Relaxed structures: SnGe2Se2Te

In SnGe2Se2Te, one Sn atom in 4 was replaced by Ga or In. All runs used one cell of 24 atoms, in which the atoms and the lattice relaxed.

SnGe2Se2Te (P3m1), relaxed in PBEsol (VASP):
{"group": "P3m1", "cell": {"a": 4.089, "c": 10.307}, "sites": [["Ge", "1b", "1/3", "2/3", 0.3525], ["Ge", "1c", "2/3", "1/3", 0.6562], ["Se", "1a", 0, 0, 0.4807], ["Se", "1c", "2/3", "1/3", 0.1775], ["Sn", "1a", 0, 0, 0.0256], ["Te", "1b", "1/3", "2/3", 0.8075]]}

Ga substituting for Sn in SnGe2Se2Te (P3m1), 1 in 4, relaxed in PBE (GPAW):
{"group": "P3m1", "cell": {"a": 8.19, "c": 10.759}, "sites": [["Ga", "1a", 0, 0, 0.9741], ["Ge", "1b", "1/3", "2/3", 0.6548], ["Ge", "1c", "2/3", "1/3", 0.3369], ["Ge", "3d", 0.166, 0.3319, 0.3384], ["Ge", "3d", 0.3351, 0.1675, 0.6435], ["Se", "1a", 0, 0, 0.5208], ["Se", "1c", "2/3", "1/3", 0.8261], ["Se", "3d", 0.1649, 0.3298, 0.8298], ["Se", "3d", 0.5003, 0.0007, 0.5229], ["Sn", "3d", 0.0029, 0.5015, 0.9686], ["Te", "1b", "1/3", "2/3", 0.1949], ["Te", "3d", 0.3307, 0.1654, 0.1943]]}

Ga substituting for Sn in SnGe2Se2Te (P3m1), 1 in 4, relaxed in PBEsol (VASP):
{"group": "P3m1", "cell": {"a": 8.069, "c": 10.376}, "sites": [["Ga", "1a", 0, 0, 0.9758], ["Ge", "1b", "1/3", "2/3", 0.6573], ["Ge", "1c", "2/3", "1/3", 0.3398], ["Ge", "3d", 0.1658, 0.3316, 0.3442], ["Ge", "3d", 0.335, 0.1675, 0.6482], ["Se", "1a", 0, 0, 0.517], ["Se", "1c", "2/3", "1/3", 0.8204], ["Se", "3d", 0.1638, 0.3276, 0.8251], ["Se", "3d", 0.5001, 0.0003, 0.5188], ["Sn", "3d", 0.0025, 0.5013, 0.9733], ["Te", "1b", "1/3", "2/3", 0.1914], ["Te", "3d", 0.3293, 0.1647, 0.1898]]}

In substituting for Sn in SnGe2Se2Te (P3m1), 1 in 4, relaxed in PBE (GPAW):
{"group": "P3m1", "cell": {"a": 8.228, "c": 10.803}, "sites": [["Ge", "1b", "1/3", "2/3", 0.655], ["Ge", "1c", "2/3", "1/3", 0.3428], ["Ge", "3d", 0.1664, 0.3327, 0.3392], ["Ge", "3d", 0.3368, 0.1684, 0.6413], ["In", "1a", 0, 0, 0.9792], ["Se", "1a", 0, 0, 0.5209], ["Se", "1c", "2/3", "1/3", 0.8257], ["Se", "3d", 0.1696, 0.3393, 0.8255], ["Se", "3d", 0.5012, 0.0024, 0.5221], ["Sn", "3d", 0.0031, 0.5016, 0.9675], ["Te", "1b", "1/3", "2/3", 0.1954], ["Te", "3d", 0.3337, 0.1669, 0.1981]]}

In substituting for Sn in SnGe2Se2Te (P3m1), 1 in 4, relaxed in PBEsol (VASP):
{"group": "P3m1", "cell": {"a": 8.116, "c": 10.403}, "sites": [["Ge", "1b", "1/3", "2/3", 0.6562], ["Ge", "1c", "2/3", "1/3", 0.3465], ["Ge", "3d", 0.1663, 0.3325, 0.3445], ["Ge", "3d", 0.3364, 0.1682, 0.6461], ["In", "1a", 0, 0, 0.9798], ["Se", "1a", 0, 0, 0.5175], ["Se", "1c", "2/3", "1/3", 0.8204], ["Se", "3d", 0.1687, 0.3374, 0.8209], ["Se", "3d", 0.501, 0.0019, 0.5182], ["Sn", "3d", 0.0023, 0.5012, 0.9726], ["Te", "1b", "1/3", "2/3", 0.1918], ["Te", "3d", 0.3334, 0.1667, 0.1937]]}
